Crystal record: CdSiAs2 (Ama2)

This crystal was modelled from CdSnAs2 (I-42d) by rearranging the Cd and Sn atoms into a pattern of space group Ama2, then replacing Sn by Si.

Method
We optimised the atoms and lattice with plane-wave r2SCAN in VASP, keeping the symmetry. For comparison we relaxed it with PBEsol (VASP) and the machine-learned potential MACE-MPA-0.

Computing times, on virtual CPUs of a shared Intel Xeon server
Method | k-points | One run
r2SCAN (VASP) | 4×4×4 | 5.9 min on 2 CPUs
PBEsol (VASP) | 4×4×4 | 3 min on 2 CPUs
HSE06 (VASP) | 4×4×4 | 13 min on 16 CPUs
MACE-MPA-0 | n/a | under 1 s on 1 CPU
One run is the wall time to compute the 16-atom cell from scratch, at fixed geometry with those k-points, plus any analysis of its bands, orbitals and charges, which differs between methods. HSE06 (VASP) takes its exact exchange from every second k-point along each axis.

Optical values are for the mean permittivity over polarisations, from direct transitions, broadened by 0.1 eV or more, and lack excitons, local fields and phonons. They have a k-mesh of their own (6×6×6), which can leave them a few per cent off. Free electrons have Gaussian fillings of 0.2 eV here, and an assumed damping of 0.1 eV. In tests on known metals, the reflectance of orange or red light was typically 5 points off, but up to 30 in coloured ones such as copper and gold.

Structure
The crystal is orthorhombic (Ama2). Its primitive cell in extended XYZ format, in Å:
16
Lattice="0 -4.1701 5.6528 0 4.1701 5.6528 -8.3075 0 0" pbc="T T T"
As -6.237 0.192 7.05
As -2.083 0.127 1.442
As -4.329 -1.968 4.257
As -0.176 1.981 4.257
As -6.237 -0.115 1.442
As -2.083 -0.18 7.05
As -8.144 -1.968 4.257
As -3.99 1.981 4.257
Cd -6.237 2.039 2.841
Cd -2.083 -2.027 2.841
Cd -0.006 -4.164 5.655
Cd -4.16 -4.164 5.655
Si -4.16 0.006 5.584
Si -6.237 -1.889 2.83
Si -2.083 1.901 2.83
Si -0.006 0.006 5.584

Properties
Property | r2SCAN | PBEsol | MACE-MPA-0
Formation energy (eV/atom) | −0.094 | 0.001 | −0.050
Volume per atom (Å³) | 24.48 | 24.22 | 25.54
Reflectance at 589 nm (%) | 32.5 | 37.7 | n/a
Refractive index at 589 nm | 3.47 | 3.82 | n/a

It has no band gap in r2SCAN, and the states at the Fermi level are mainly As p. It has none in HSE06 either.

Experiment
A sample of this composition has been made, with a cell that fits I-42d (quoted by Martinez et al., 2015).

Stability
At 0 K, MACE-MPA-0 finds no imaginary vibration at the zone centre.